Computed properties of Co4Ni4Si3Ge (Pm)

The starting structure is that of Ni2Si (P6_3/mmc), with 1/4 of the Si replaced by Ge and 1/2 of the Ni replaced by Co in one ordered arrangement.

Method
VASP relaxed the cell in PBE, with PBE PAW potentials (Si, Co, Ni, Ge_d), a 500 eV cutoff, Gaussian smearing of 0.1 eV. A copy was also relaxed with the machine-learned potential PET-OMat-S.

Computing times, on virtual CPUs of a shared server
Method | k-points | One run
PBE (VASP) | 6×8×4 | 2.4 min on 4 CPUs
PET-OMat-S | n/a | under 1 s on 1 CPU
One run is the wall time to compute the 12-atom cell from scratch, at fixed geometry with those k-points, plus any analysis of its bands, orbitals and charges, which differs between methods.

The density of states is a broadened average over interpolated bands, and can be 20% or more from the value at the Fermi level itself. The properties listed below are for a state with no moment on Co or Ni. The k-mesh alone can make changes of about 3% in the density of states, so its trend here is hardly resolved.

Structure
The crystal is monoclinic (Pm). Its primitive cell in extended XYZ format, in Å:
12
Lattice="0 -0.0411 5.013 3.7316 0 0 0 7.1035 0.001" pbc="T T T"
Si 1.866 6.143 1.1
Si 0 4.476 3.904
Si 0 2.501 1.496
Co 1.866 1.329 0.873
Co 0 0.214 2.281
Co 0 2.241 4.209
Co 1.866 3.296 2.687
Ni 1.866 5.722 3.373
Ni 0 6.732 4.823
Ni 0 4.85 1.617
Ni 1.866 3.859 0.191
Ge 1.866 1.011 3.532

Properties
Method | Formation energy (eV/atom) | Volume per atom (Å³) | Bulk modulus (GPa) | Density of states within 0.4 eV of E_F (states/eV per atom)
PBE | −0.423 | 11.07 | n/a | 0.77
PET-OMat-S | −0.422 | 11.02 | 200 | n/a

It has no band gap in PBE, and the states at the Fermi level are mainly Co d and Ni d.

Stability
At 0 K, PET-OMat-S finds no imaginary vibration in a supercell of 48 atoms.